Relaxed structures: Li2TaNbS6

In Li2TaNbS6, one Ta atom in 4 was replaced by Hf or W. All runs used one cell of 40 atoms, in which the atoms and the lattice relaxed.

Hf substituting for Ta in Li2TaNbS6 (Pmc21), 1 in 4, relaxed in PBE (GPAW):
40
Lattice="0 -6.935 0 0.0096 3.4675 -7.8213 15.4548 0 -0.0195" pbc="T T T"
S 10.387 -3.468 -7.047
S 15.339 -3.468 -6.987
S 10.326 0 -7.032
S 15.433 0 -6.988
Hf 13 0 -6.918
Li 7.683 -3.468 -6.718
Ta 13.021 -3.468 -6.719
Li 7.683 0 -6.732
S 5.073 -3.468 -6.537
S 5.074 0 -6.537
S 12.766 -1.762 -5.116
Li 15.433 -1.708 -5.112
Li 15.433 1.708 -5.112
S 12.766 1.762 -5.116
Nb 5.463 -1.733 -4.897
Nb 5.463 1.733 -4.897
S 7.737 -1.735 -4.787
S 7.737 1.735 -4.787
S 2.69 -1.73 -4.712
S 2.69 1.73 -4.712
S 5.099 -3.468 -3.131
S 5.095 0 -3.13
S 0.06 -3.468 -3.045
Ta 2.33 -3.468 -2.959
S 0.057 0 -3.024
Ta 2.328 0 -2.938
Li 7.743 -3.468 -2.787
Li 7.727 0 -2.776
S 10.428 -3.468 -2.669
S 10.355 0 -2.685
S 2.724 -5.197 -1.3
S 2.724 -1.738 -1.3
Li 0.103 -5.163 -1.043
Nb 10.075 -5.2 -1.041
Li 0.103 -1.772 -1.043
Nb 10.075 -1.735 -1.041
S 12.748 -5.284 -0.854
S 7.785 -5.204 -0.868
S 7.785 -1.731 -0.868
S 12.748 -1.651 -0.854

W substituting for Ta in Li2TaNbS6 (Pmc21), 1 in 4, spin-polarized, relaxed in PBE (GPAW):
40
Lattice="0 -6.9048 0 0.0201 3.4524 -7.8423 15.325 0 -0.0404" pbc="T T T"
S 10.321 -3.452 -7.068
Ta 12.97 -3.452 -7.106
S 10.401 0 -7.093
S 15.273 -3.452 -6.984
S 15.183 0 -7.036
Li 7.634 -3.452 -6.733
Li 7.607 0 -6.714
W 12.959 0 -6.703
S 5.04 -3.452 -6.557
S 5.035 0 -6.556
S 12.665 -1.731 -5.23
S 12.665 1.731 -5.23
Li 15.304 -1.727 -5.067
Li 15.304 1.727 -5.067
Nb 5.421 -1.727 -4.904
Nb 5.421 1.727 -4.904
S 7.694 -1.724 -4.799
S 7.694 1.724 -4.799
S 2.628 -1.728 -4.733
S 2.628 1.728 -4.733
S 0.01 -3.452 -3.05
S 5.04 -3.452 -3.138
S 0.01 0 -3.061
S 5.045 0 -3.137
Ta 2.295 -3.452 -2.96
Ta 2.297 0 -2.976
Li 7.703 -3.452 -2.793
Li 7.709 0 -2.803
S 10.297 -3.452 -2.699
S 10.357 0 -2.688
S 2.662 -5.182 -1.308
S 2.662 -1.723 -1.308
Li 0.061 -5.216 -1.137
Li 0.061 -1.689 -1.137
Nb 9.985 -5.185 -1.036
Nb 9.985 -1.72 -1.036
S 7.711 -5.171 -0.858
S 7.711 -1.734 -0.858
S 12.725 -5.105 -0.828
S 12.725 -1.8 -0.828
